Relaxed structures: ZnF2

A uniaxial stress strained ZnF2 along [001]. Positive strain is tensile. The atoms and the rest of the lattice relaxed, so that the only stress is the imposed one.

ZnF2 (P42/mnm), relaxed in PBE+D3 (GPAW):
{"group": "P4_2/mnm", "cell": {"a": 4.745, "c": 3.182}, "sites": [["F", "4f", 0.1963, 0.8037, 0.5], ["Zn", "2a", 0, 0, 0]]}

ZnF2 (P42/mnm), -3% uniaxial strain along [001], relaxed in PBE (Quantum ESPRESSO):
{"group": "P4_2/mnm", "cell": {"a": 4.855, "c": 3.084}, "sites": [["F", "4f", 0.1964, 0.8036, 0.5], ["Zn", "2a", 0, 0, 0]]}

ZnF2 (P42/mnm), -3% uniaxial strain along [001], relaxed in PBE+D3 (GPAW):
{"group": "P4_2/mnm", "cell": {"a": 4.803, "c": 3.086}, "sites": [["F", "4f", 0.1973, 0.8027, 0.5], ["Zn", "2a", 0, 0, 0]]}

ZnF2 (P42/mnm), -3% uniaxial strain along [001], relaxed in LDA (CP2K):
{"group": "P4_2/mnm", "cell": {"a": 4.702, "c": 3.018}, "sites": [["F", "4f", 0.1981, 0.8019, 0.5], ["Zn", "2a", 0, 0, 0]]}

ZnF2 (P42/mnm), -1.5% uniaxial strain along [001], relaxed in PBE (Quantum ESPRESSO):
{"group": "P4_2/mnm", "cell": {"a": 4.824, "c": 3.132}, "sites": [["F", "4f", 0.1961, 0.8039, 0.5], ["Zn", "2a", 0, 0, 0]]}

ZnF2 (P42/mnm), -1.5% uniaxial strain along [001], relaxed in PBE+D3 (GPAW):
{"group": "P4_2/mnm", "cell": {"a": 4.774, "c": 3.134}, "sites": [["F", "4f", 0.1967, 0.8033, 0.5], ["Zn", "2a", 0, 0, 0]]}

ZnF2 (P42/mnm), -1.5% uniaxial strain along [001], relaxed in LDA (CP2K):
{"group": "P4_2/mnm", "cell": {"a": 4.673, "c": 3.064}, "sites": [["F", "4f", 0.1973, 0.8027, 0.5], ["Zn", "2a", 0, 0, 0]]}

ZnF2 (P42/mnm), +1.5% uniaxial strain along [001], relaxed in PBE (Quantum ESPRESSO):
{"group": "P4_2/mnm", "cell": {"a": 4.764, "c": 3.227}, "sites": [["F", "4f", 0.1958, 0.8042, 0.5], ["Zn", "2a", 0, 0, 0]]}

ZnF2 (P42/mnm), +1.5% uniaxial strain along [001], relaxed in PBE+D3 (GPAW):
{"group": "P4_2/mnm", "cell": {"a": 4.716, "c": 3.23}, "sites": [["F", "4f", 0.196, 0.804, 0.5], ["Zn", "2a", 0, 0, 0]]}

ZnF2 (P42/mnm), +1.5% uniaxial strain along [001], relaxed in LDA (CP2K):
{"group": "P4_2/mnm", "cell": {"a": 4.614, "c": 3.158}, "sites": [["F", "4f", 0.1961, 0.8039, 0.5], ["Zn", "2a", 0, 0, 0]]}

ZnF2 (P42/mnm), +3% uniaxial strain along [001], relaxed in PBE (Quantum ESPRESSO):
{"group": "P4_2/mnm", "cell": {"a": 4.735, "c": 3.275}, "sites": [["F", "4f", 0.1958, 0.8042, 0.5], ["Zn", "2a", 0, 0, 0]]}

ZnF2 (P42/mnm), +3% uniaxial strain along [001], relaxed in PBE+D3 (GPAW):
{"group": "P4_2/mnm", "cell": {"a": 4.688, "c": 3.277}, "sites": [["F", "4f", 0.1959, 0.8041, 0.5], ["Zn", "2a", 0, 0, 0]]}

ZnF2 (P42/mnm), +3% uniaxial strain along [001], relaxed in LDA (CP2K):
{"group": "P4_2/mnm", "cell": {"a": 4.586, "c": 3.204}, "sites": [["F", "4f", 0.1957, 0.8043, 0.5], ["Zn", "2a", 0, 0, 0]]}

ZnF2 (P42/mnm), +3% uniaxial strain along [001], other dimensions held, relaxed in PBE (Quantum ESPRESSO):
{"group": "P4_2/mnm", "cell": {"a": 4.794, "c": 3.275}, "sites": [["F", "4f", 0.1952, 0.8048, 0.5], ["Zn", "2a", 0, 0, 0]]}

ZnF2 (P42/mnm), +3% uniaxial strain along [001], other dimensions held, relaxed in PBE+D3 (GPAW):
{"group": "P4_2/mnm", "cell": {"a": 4.745, "c": 3.277}, "sites": [["F", "4f", 0.1957, 0.8043, 0.5], ["Zn", "2a", 0, 0, 0]]}

ZnF2 (P42/mnm), +3% uniaxial strain along [001], other dimensions held, relaxed in LDA (CP2K):
{"group": "P4_2/mnm", "cell": {"a": 4.644, "c": 3.204}, "sites": [["F", "4f", 0.1954, 0.8046, 0.5], ["Zn", "2a", 0, 0, 0]]}
